Relaxed structures: TaWS4

In TaWS4, one Ta atom in 4 was replaced by V or Nb. All runs used one cell of 24 atoms, in which the atoms and the lattice relaxed.

TaWS4 (Pmmn), relaxed in r2SCAN+D3(BJ)-ATM (our DFT code):
{"group": "Pmmn", "origin": 2, "cell": {"a": 3.255, "b": 12.338, "c": 5.646}, "sites": [["S", "4e", 0.25, 0.126, 0.5795], ["S", "4e", 0.25, 0.6235, 0.9123], ["Ta", "2a", 0.25, 0.25, 0.9219], ["W", "2b", 0.25, 0.75, 0.586]]}

TaWS4 (Pmmn), relaxed in vdW-DF-C09 (SIESTA):
{"group": "Pmmn", "origin": 2, "cell": {"a": 3.233, "b": 11.948, "c": 5.611}, "sites": [["S", "4e", 0.25, 0.1195, 0.5798], ["S", "4e", 0.25, 0.6177, 0.9125], ["Ta", "2a", 0.25, 0.25, 0.9202], ["W", "2b", 0.25, 0.75, 0.585]]}

V substituting for Ta in TaWS4 (Pmmn), 1 in 4, relaxed in r2SCAN+D3(BJ) (our DFT code):
{"group": "Amm2", "cell": {"a": 12.196, "b": 6.459, "c": 11.216}, "sites": [["S", "4c", 0.1225, 0, 0.2946], ["S", "4c", 0.1255, 0, 0.7895], ["S", "4c", 0.3715, 0, 0.9563], ["S", "4c", 0.3715, 0, 0.4563], ["S", "8f", 0.1251, 0.2426, 0.5413], ["S", "8f", 0.3739, 0.2499, 0.2103], ["Ta", "2a", 0, 0, 0.9611], ["Ta", "4e", 0.5, 0.25, 0.0392], ["V", "2a", 0, 0, 0.4619], ["W", "2b", 0.5, 0, 0.2931], ["W", "2b", 0.5, 0, 0.7931], ["W", "4d", 0, 0.249, 0.2064]]}

V substituting for Ta in TaWS4 (Pmmn), 1 in 4, relaxed in rVV10 (our DFT code):
{"group": "Amm2", "cell": {"a": 12.286, "b": 6.547, "c": 11.37}, "sites": [["S", "4c", 0.1238, 0, 0.2946], ["S", "4c", 0.1266, 0, 0.7897], ["S", "4c", 0.3706, 0, 0.9562], ["S", "4c", 0.3706, 0, 0.4562], ["S", "8f", 0.126, 0.2427, 0.5414], ["S", "8f", 0.3727, 0.2499, 0.2101], ["Ta", "2a", 0, 0, 0.961], ["Ta", "4e", 0.5, 0.25, 0.0396], ["V", "2a", 0, 0, 0.4615], ["W", "2b", 0.5, 0, 0.2927], ["W", "2b", 0.5, 0, 0.7927], ["W", "4d", 0, 0.2487, 0.2067]]}

V substituting for Ta in TaWS4 (Pmmn), 1 in 4, relaxed in r2SCAN+D3(BJ)-ATM (our DFT code):
{"group": "Amm2", "cell": {"a": 12.298, "b": 6.468, "c": 11.232}, "sites": [["S", "4c", 0.1214, 0, 0.2946], ["S", "4c", 0.1244, 0, 0.7896], ["S", "4c", 0.3726, 0, 0.9563], ["S", "4c", 0.3726, 0, 0.4562], ["S", "8f", 0.1241, 0.2426, 0.5414], ["S", "8f", 0.375, 0.2499, 0.2102], ["Ta", "2a", 0, 0, 0.9612], ["Ta", "4e", 0.5, 0.25, 0.0391], ["V", "2a", 0, 0, 0.4619], ["W", "2b", 0.5, 0, 0.293], ["W", "2b", 0.5, 0, 0.793], ["W", "4d", 0, 0.249, 0.2064]]}

V substituting for Ta in TaWS4 (Pmmn), 1 in 4, relaxed in vdW-DF-C09 (SIESTA):
{"group": "Amm2", "cell": {"a": 11.92, "b": 6.426, "c": 11.16}, "sites": [["S", "4c", 0.1278, 0, 0.2947], ["S", "4c", 0.1308, 0, 0.7898], ["S", "4c", 0.3667, 0, 0.9563], ["S", "4c", 0.3669, 0, 0.4563], ["S", "8f", 0.1299, 0.2428, 0.5414], ["S", "8f", 0.3686, 0.25, 0.21], ["Ta", "2a", 0, 0, 0.9603], ["Ta", "4e", 0.5, 0.2498, 0.04], ["V", "2a", 0, 0, 0.461], ["W", "2b", 0.5, 0, 0.2924], ["W", "2b", 0.5, 0, 0.7925], ["W", "4d", 0, 0.2493, 0.2071]]}

Nb substituting for Ta in TaWS4 (Pmmn), 1 in 4, relaxed in r2SCAN+D3(BJ) (our DFT code):
{"group": "Amm2", "cell": {"a": 12.226, "b": 6.502, "c": 11.282}, "sites": [["Nb", "2a", 0, 0, 0.4608], ["S", "4c", 0.1246, 0, 0.7897], ["S", "4c", 0.1255, 0, 0.2893], ["S", "4c", 0.3723, 0, 0.956], ["S", "4c", 0.3724, 0, 0.456], ["S", "8f", 0.1279, 0.2492, 0.0443], ["S", "8f", 0.3748, 0.2499, 0.7102], ["Ta", "2a", 0, 0, 0.9618], ["Ta", "4e", 0.5, 0.2499, 0.039], ["W", "2b", 0.5, 0, 0.2929], ["W", "2b", 0.5, 0, 0.793], ["W", "4d", 0, 0.2489, 0.2067]]}

Nb substituting for Ta in TaWS4 (Pmmn), 1 in 4, relaxed in rVV10 (our DFT code):
{"group": "Amm2", "cell": {"a": 12.313, "b": 6.588, "c": 11.432}, "sites": [["Nb", "2a", 0, 0, 0.4605], ["S", "4c", 0.1259, 0, 0.7898], ["S", "4c", 0.1268, 0, 0.2894], ["S", "4c", 0.3714, 0, 0.9561], ["S", "4c", 0.3714, 0, 0.4561], ["S", "8f", 0.1288, 0.2493, 0.0442], ["S", "8f", 0.3735, 0.25, 0.7102], ["Ta", "2a", 0, 0, 0.9614], ["Ta", "4e", 0.5, 0.25, 0.0394], ["W", "2b", 0.5, 0, 0.2926], ["W", "2b", 0.5, 0, 0.7926], ["W", "4d", 0, 0.2487, 0.2069]]}

Nb substituting for Ta in TaWS4 (Pmmn), 1 in 4, relaxed in r2SCAN+D3(BJ)-ATM (our DFT code):
{"group": "Amm2", "cell": {"a": 12.331, "b": 6.512, "c": 11.298}, "sites": [["Nb", "2a", 0, 0, 0.4608], ["S", "4c", 0.1235, 0, 0.7898], ["S", "4c", 0.1244, 0, 0.2892], ["S", "4c", 0.3734, 0, 0.9561], ["S", "4c", 0.3736, 0, 0.4561], ["S", "8f", 0.1268, 0.2491, 0.0443], ["S", "8f", 0.3759, 0.2499, 0.7102], ["Ta", "2a", 0, 0, 0.9618], ["Ta", "4e", 0.5, 0.2498, 0.039], ["W", "2b", 0.5, 0, 0.2928], ["W", "2b", 0.5, 0, 0.793], ["W", "4d", 0, 0.2489, 0.2067]]}

Nb substituting for Ta in TaWS4 (Pmmn), 1 in 4, relaxed in vdW-DF-C09 (SIESTA):
{"group": "Amm2", "cell": {"a": 11.945, "b": 6.467, "c": 11.223}, "sites": [["Nb", "2a", 0, 0, 0.46], ["S", "4c", 0.1298, 0, 0.7897], ["S", "4c", 0.1309, 0, 0.2895], ["S", "4c", 0.3676, 0, 0.9563], ["S", "4c", 0.3677, 0, 0.4563], ["S", "8f", 0.1326, 0.2493, 0.044], ["S", "8f", 0.3695, 0.25, 0.7101], ["Ta", "2a", 0, 0, 0.9609], ["Ta", "4e", 0.5, 0.2499, 0.0399], ["W", "2b", 0.5, 0, 0.2925], ["W", "2b", 0.5, 0, 0.7926], ["W", "4d", 0, 0.2483, 0.207]]}
